Relaxed structures: In4SeS3

In In4SeS3, every In atom was replaced by Al or Ga. Each began in the structure of In4SeS3, and the atoms and the lattice relaxed within its symmetry.

In4SeS3 (Pm), relaxed in LDA (VASP):
{"group": "Pm", "cell": {"a": 4.314, "b": 3.963, "c": 10.699, "beta": 90.23}, "sites": [["In", "1a", 0.1178, 0, 0.8768], ["In", "1a", 0.9101, 0, 0.1199], ["In", "1b", 0.3731, 0.5, 0.3851], ["In", "1b", 0.6181, 0.5, 0.6216], ["S", "1a", 0.0023, 0, 0.3523], ["S", "1a", 0.9894, 0, 0.6488], ["S", "1b", 0.4919, 0.5, 0.8491], ["Se", "1b", 0.4974, 0.5, 0.1463]]}

In4SeS3 (Pm), relaxed in PBE+D3(BJ) (CP2K):
{"group": "Pm", "cell": {"a": 4.408, "b": 4.017, "c": 10.892, "beta": 90.26}, "sites": [["In", "1a", 0.1204, 0, 0.8769], ["In", "1a", 0.9085, 0, 0.1199], ["In", "1b", 0.3709, 0.5, 0.3853], ["In", "1b", 0.62, 0.5, 0.6216], ["S", "1a", 0.0037, 0, 0.3513], ["S", "1a", 0.9876, 0, 0.65], ["S", "1b", 0.4904, 0.5, 0.848], ["Se", "1b", 0.4985, 0.5, 0.1471]]}

Al4SeS3 (Pm), relaxed in r2SCAN (our DFT code):
{"group": "Pm", "cell": {"a": 5.641, "b": 3.677, "c": 9.272, "beta": 90.73}, "sites": [["Al", "1a", 0.0916, 0, 0.8694], ["Al", "1a", 0.9335, 0, 0.1306], ["Al", "1b", 0.4137, 0.5, 0.3738], ["Al", "1b", 0.5867, 0.5, 0.6326], ["S", "1a", 0.1719, 0, 0.3357], ["S", "1a", 0.8204, 0, 0.6782], ["S", "1b", 0.3207, 0.5, 0.8206], ["Se", "1b", 0.6615, 0.5, 0.159]]}

Ga4SeS3 (Pm), relaxed in PBEsol (our DFT code) (doubtful):
{"group": "Pm", "cell": {"a": 5.395, "b": 3.679, "c": 9.28, "beta": 90.73}, "sites": [["Ga", "1a", 0.087, 0, 0.8754], ["Ga", "1a", 0.9361, 0, 0.1253], ["Ga", "1b", 0.4177, 0.5, 0.3793], ["Ga", "1b", 0.5826, 0.5, 0.6266], ["S", "1a", 0.157, 0, 0.3416], ["S", "1a", 0.8368, 0, 0.6682], ["S", "1b", 0.3368, 0.5, 0.8301], ["Se", "1b", 0.6459, 0.5, 0.1535]]}

Ga4SeS3 (Pm), relaxed in r2SCAN (our DFT code):
{"group": "Pm", "cell": {"a": 5.6, "b": 3.7, "c": 9.156, "beta": 90.7}, "sites": [["Ga", "1a", 0.0834, 0, 0.874], ["Ga", "1a", 0.9401, 0, 0.1272], ["Ga", "1b", 0.4223, 0.5, 0.3774], ["Ga", "1b", 0.579, 0.5, 0.6283], ["S", "1a", 0.1738, 0, 0.3394], ["S", "1a", 0.8191, 0, 0.673], ["S", "1b", 0.3187, 0.5, 0.8253], ["Se", "1b", 0.6636, 0.5, 0.1553]]}
